Cd2Mg2ZnTe5 (R3m)

Cd2Mg2ZnTe5 was derived from Cd2Hg2ZnTe5 (R3m; itself made from HgTe by substitution) by replacing Hg by Mg.

Structure relaxed by r2SCAN in the program VASP. Also run on that structure: mBJ (VASP). Relaxed separately: PBEsol (VASP).

Computing times, on virtual CPUs of a shared Intel Xeon server
Method | k-points | One run
r2SCAN (VASP) | 7×7×7 | 4.7 min on 8 CPUs
PBEsol (VASP) | 7×7×7 | 2.7 min on 2 CPUs
mBJ (VASP) | 7×7×7 | 8.8 min on 2 CPUs
One run is the wall time to compute the 10-atom cell from scratch, at fixed geometry with those k-points, plus any analysis of its bands, orbitals and charges, which differs between methods.

Spin-orbit coupling is left out of the properties listed below, though the crystal holds Te.

Property | r2SCAN | mBJ | PBEsol
Band gap (eV) | 1.55 | 2.09 | 1.03
Formation energy (eV/atom) | −0.748 | n/a | −0.546
Volume per atom (Å³) | 33.27 | n/a | 32.61
Harmonic-mean electron mass (m_e) | 0.138 | 0.185 | 0.101
Harmonic-mean hole mass (m_e) | 0.32 | 0.42 | 0.24

In r2SCAN the gap is direct; the valence edge is mainly Te p; the conduction edge is mainly Zn s and Te s.

At 0 K, the machine-learned potential SevenNet-0 finds no imaginary vibration in a supercell of 40 atoms.

{"space_group": "R3m (No. 160, hexagonal axes)", "abc_angstrom": [4.546, 4.546, 55.776], "angles": [90, 90, 120], "sites": [["Zn", "3a", 0, 0, 0.6006], ["Cd", "3a", 0, 0, 0.2015], ["Cd", "3a", 0, 0, 0.3988], ["Te", "3a", 0, 0, 0.9479], ["Te", "3a", 0, 0, 0.553], ["Te", "3a", 0, 0, 0.1507], ["Te", "3a", 0, 0, 0.7506], ["Te", "3a", 0, 0, 0.348], ["Mg", "3a", 0, 0, 0.9981], ["Mg", "3a", 0, 0, 0.8007]]}

Mg has 4 Te at 2.78 to 2.80 Å; Zn has 4 Te at 2.65 to 2.74 Å; Cd has 4 Te at 2.81 to 2.84 Å.